Relaxed structures: Mn3Co3Ga2N2

In Mn3Co3Ga2N2, every Ga atom was replaced by Al or In. Each began in the structure of Mn3Co3Ga2N2, and the atoms and the lattice relaxed within its symmetry.

Mn3Co3Al2N2 (Pmmm), held on the lattice of Mn3Co3Ga2N2, spin-polarized, relaxed in PBEsol (Quantum ESPRESSO):
{"group": "Pmmm", "cell": {"a": 3.7, "b": 3.705, "c": 7.395}, "sites": [["Al", "1a", 0, 0, 0], ["Al", "1c", 0, 0, 0.5], ["Co", "1h", 0.5, 0.5, 0.5], ["Co", "2s", 0.5, 0, 0.2386], ["Mn", "1f", 0.5, 0.5, 0], ["Mn", "2r", 0, 0.5, 0.2498], ["N", "2t", 0.5, 0.5, 0.2516]]}
